Relaxed structures: Ba2SrS3

In Ba2SrS3, every Ba atom was replaced by Mg or Pb. Each began in the structure of Ba2SrS3, and the atoms and the lattice relaxed within its symmetry.

Ba2SrS3 (P-3m1), relaxed in WC (SIESTA):
{"group": "P-3m1", "cell": {"a": 4.403, "c": 10.805}, "sites": [["Ba", "2d", "1/3", "2/3", 0.3272], ["S", "1b", 0, 0, 0.5], ["S", "2d", "1/3", "2/3", 0.8455], ["Sr", "1a", 0, 0, 0]]}

Mg2SrS3 (P-3m1), relaxed in LDA (VASP):
{"group": "P-3m1", "cell": {"a": 3.815, "c": 9.372}, "sites": [["Mg", "2d", "1/3", "2/3", 0.3459], ["S", "1b", 0, 0, 0.5], ["S", "2d", "1/3", "2/3", 0.8028], ["Sr", "1a", 0, 0, 0]]}

Mg2SrS3 (P-3m1), relaxed in WC (SIESTA):
{"group": "P-3m1", "cell": {"a": 3.877, "c": 9.477}, "sites": [["Mg", "2d", "1/3", "2/3", 0.3451], ["S", "1b", 0, 0, 0.5], ["S", "2d", "1/3", "2/3", 0.8044], ["Sr", "1a", 0, 0, 0]]}

Pb2SrS3 (P-3m1), relaxed in LDA (VASP):
{"group": "P-3m1", "cell": {"a": 4.158, "c": 10.212}, "sites": [["Pb", "2d", "1/3", "2/3", 0.3346], ["S", "1b", 0, 0, 0.5], ["S", "2d", "1/3", "2/3", 0.8344], ["Sr", "1a", 0, 0, 0]]}

Pb2SrS3 (P-3m1), relaxed in WC (SIESTA):
{"group": "P-3m1", "cell": {"a": 4.217, "c": 10.329}, "sites": [["Pb", "2d", "1/3", "2/3", 0.3343], ["S", "1b", 0, 0, 0.5], ["S", "2d", "1/3", "2/3", 0.835], ["Sr", "1a", 0, 0, 0]]}

Pb2SrS3 (P-3m1), held on the lattice of Ba2SrS3, relaxed in r2SCAN (VASP):
{"group": "P-3m1", "cell": {"a": 4.449, "c": 10.929}, "sites": [["Pb", "2d", "1/3", "2/3", 0.3349], ["S", "1b", 0, 0, 0.5], ["S", "2d", "1/3", "2/3", 0.8336], ["Sr", "1a", 0, 0, 0]]}

Pb2SrS3 (P-3m1), held on the lattice of Ba2SrS3, relaxed in PBEsol (Quantum ESPRESSO):
{"group": "P-3m1", "cell": {"a": 4.394, "c": 10.79}, "sites": [["Pb", "2d", "1/3", "2/3", 0.3351], ["S", "1b", 0, 0, 0.5], ["S", "2d", "1/3", "2/3", 0.8334], ["Sr", "1a", 0, 0, 0]]}

Pb2SrS3 (P-3m1), held on the lattice of Ba2SrS3, relaxed in LDA (VASP):
{"group": "P-3m1", "cell": {"a": 4.349, "c": 10.683}, "sites": [["Pb", "2d", "1/3", "2/3", 0.3351], ["S", "1b", 0, 0, 0.5], ["S", "2d", "1/3", "2/3", 0.8333], ["Sr", "1a", 0, 0, 0]]}

Pb2SrS3 (P-3m1), held on the lattice of Ba2SrS3, relaxed in WC (SIESTA):
{"group": "P-3m1", "cell": {"a": 4.403, "c": 10.805}, "sites": [["Pb", "2d", "1/3", "2/3", 0.3349], ["S", "1b", 0, 0, 0.5], ["S", "2d", "1/3", "2/3", 0.834], ["Sr", "1a", 0, 0, 0]]}
